Relaxed structures: TaNbW4

Films of TaNbW4 were cut with (10-10) or (11-20) faces. Each has the bulk's composition, and bare surfaces. The in-plane lattice was held at the bulk's, and all atoms relaxed.

The (10-10) surface of TaNbW4 (P-3m1), 11.7 Å film, relaxed in r2SCAN:
18
Lattice="4.5274 0 0 0 5.5638 0 0 0 23.4008" pbc="T T F"
W 0 1.02 6.661
W 0 3.817 6.677
Nb 2.264 2.772 7.712
Ta 2.264 5.556 7.728
W 0 1.814 9.078
W 0 4.601 9.082
W 2.264 0.935 10.389
W 2.264 3.723 10.391
Ta 0 0 11.7
Nb 0 2.782 11.7
W 2.264 1.841 13.01
W 2.264 4.629 13.012
W 0 0.962 14.318
W 0 3.749 14.323
Ta 2.264 0.008 15.673
Nb 2.264 2.792 15.689
W 0 1.747 16.724
W 0 4.544 16.74

The (10-10) surface of TaNbW4 (P-3m1), 11.7 Å film, relaxed in PBEsol:
18
Lattice="4.5037 0 0 0 5.5302 0 0 0 23.4008" pbc="T T F"
W 0 1.004 6.685
W 0 3.778 6.703
Nb 2.252 2.752 7.736
Ta 2.252 5.52 7.748
W 0 1.807 9.095
W 0 4.576 9.099
W 2.252 0.925 10.395
W 2.252 3.695 10.397
Ta 0 0 11.7
Nb 0 2.765 11.7
W 2.252 1.835 13.003
W 2.252 4.605 13.006
W 0 0.954 14.302
W 0 3.723 14.306
Ta 2.252 0.01 15.653
Nb 2.252 2.778 15.665
W 0 1.752 16.698
W 0 4.526 16.716
